Relaxed structures: NiGa2S4

Sheets with different numbers of (0001) layers were taken from layered NiGa2S4, stacked as in the bulk. Indices refer to the conventional cell of the ordered crystal (P-3m1). Each sheet stands free in vacuum, and its atoms and in-plane lattice relaxed.

NiGa2S4 (P-3m1), spin-polarized, not the ground state, relaxed in r2SCAN+D3(BJ) (VASP):
{"group": "P-3m1", "cell": {"a": 3.609, "c": 11.984}, "sites": [["Ga", "2d", "1/3", "2/3", 0.7821], ["Ni", "1b", 0, 0, 0.5], ["S", "2d", "1/3", "2/3", 0.1323], ["S", "2d", "1/3", "2/3", 0.5993]]}

NiGa2S4 (P-3m1), spin-polarized, not the ground state, relaxed in PBE+D3(BJ) (GPAW):
{"group": "P-3m1", "cell": {"a": 3.62, "c": 11.962}, "sites": [["Ga", "2d", "1/3", "2/3", 0.7828], ["Ni", "1b", 0, 0, 0.5], ["S", "2d", "1/3", "2/3", 0.1281], ["S", "2d", "1/3", "2/3", 0.5962]]}

A sheet of NiGa2S4 (P-3m1), 1 layer, spin-polarized, not the ground state, relaxed in r2SCAN+D3(BJ) (VASP):
7
Lattice="3.6076 0 0 -1.8038 3.1242 0 0 0 21.897" pbc="T T F"
S 0 2.083 6.532
Ga 1.804 1.041 7.564
S 1.804 1.041 9.755
Ni 0 0 10.949
S 0 2.083 12.142
Ga 0 2.083 14.333
S 1.804 1.041 15.365

A sheet of NiGa2S4 (P-3m1), 1 layer, spin-polarized, not the ground state, relaxed in PBE+D3(BJ) (GPAW):
7
Lattice="3.6193 0 0 -1.8097 3.1344 0 0 0 21.897" pbc="T T F"
S 0 2.09 6.49
Ga 1.81 1.045 7.563
S 1.81 1.045 9.796
Ni 0 0 10.949
S 0 2.09 12.101
Ga 0 2.09 14.334
S 1.81 1.045 15.407

A sheet of NiGa2S4 (P-3m1), 2 layers, spin-polarized, not the ground state, relaxed in r2SCAN+D3(BJ) (VASP):
14
Lattice="3.6083 0 0 -1.8041 3.1249 0 0 0 33.8595" pbc="T T F"
S 0 2.083 6.523
Ga 1.804 1.042 7.554
S 1.804 1.042 9.745
Ni 0 0 10.936
S 0 2.083 12.126
Ga 0 2.083 14.315
S 1.804 1.042 15.342
S 0 2.083 18.518
Ga 1.804 1.042 19.544
S 1.804 1.042 21.734
Ni 0 0 22.924
S 0 2.083 24.115
Ga 0 2.083 26.305
S 1.804 1.042 27.337

A sheet of NiGa2S4 (P-3m1), 2 layers, spin-polarized, not the ground state, relaxed in PBE+D3(BJ) (GPAW):
14
Lattice="3.6192 0 0 -1.8096 3.1343 0 0 0 33.8595" pbc="T T F"
S 0 2.09 6.477
Ga 1.81 1.045 7.55
S 1.81 1.045 9.782
Ni 0 0 10.935
S 0 2.09 12.087
Ga 0 2.09 14.319
S 1.81 1.045 15.387
S 0 2.09 18.473
Ga 1.81 1.045 19.541
S 1.81 1.045 21.772
Ni 0 0 22.924
S 0 2.09 24.077
Ga 0 2.09 26.31
S 1.81 1.045 27.383
